Relaxed structures: NiTi2

The outermost plane of Ti on both faces of a (111) film of NiTi2 was replaced by Mo, Ta or W. The film has 9 atoms in its cell. They relaxed, at the in-plane lattice that an earlier step gave it.

A (111) film of NiTi2, about 10 Å thick, relaxed in PBE (VASP):
9
Lattice="4.1321 0 0 -2.0661 3.5785 0 0 0 21.4435" pbc="T T F"
Ti 0 0 6.581
Ni 2.066 1.193 7.361
Ti 0 2.386 8.193
Ti 2.066 1.193 9.859
Ni 0 2.386 10.722
Ti 0 0 11.585
Ti 0 2.386 13.25
Ni 0 0 14.082
Ti 2.066 1.193 14.863

A (111) film of NiTi2, about 10 Å thick, with Mo for the outermost Ti, relaxed in PBE (VASP):
9
Lattice="4.1321 0 0 -2.0661 3.5785 0 0 0 21.3203" pbc="T T F"
Mo 0 0 7.019
Ni 2.066 1.193 7.08
Ti 0 2.386 8.197
Ti 2.066 1.193 9.729
Ni 0 2.386 10.66
Ti 0 0 11.592
Ti 0 2.386 13.124
Ni 0 0 14.24
Mo 2.066 1.193 14.302

A (111) film of NiTi2, about 10 Å thick, with Ta for the outermost Ti, spin-polarized, relaxed in PBE (VASP):
9
Lattice="4.1321 0 0 -2.0661 3.5785 0 0 0 21.3203" pbc="T T F"
Ta 0 0 6.524
Ni 2.066 1.193 7.199
Ti 0 2.386 8.14
Ti 2.066 1.193 9.793
Ni 0 2.386 10.66
Ti 0 0 11.527
Ti 0 2.386 13.18
Ni 0 0 14.121
Ta 2.066 1.193 14.797

A (111) film of NiTi2, about 10 Å thick, with W for the outermost Ti, relaxed in PBE (VASP):
9
Lattice="4.1321 0 0 -2.0661 3.5785 0 0 0 21.3203" pbc="T T F"
W 0 0 6.956
Ni 2.066 1.193 6.993
Ti 0 2.386 8.193
Ti 2.066 1.193 9.72
Ni 0 2.386 10.66
Ti 0 0 11.6
Ti 0 2.386 13.127
Ni 0 0 14.327
W 2.066 1.193 14.364
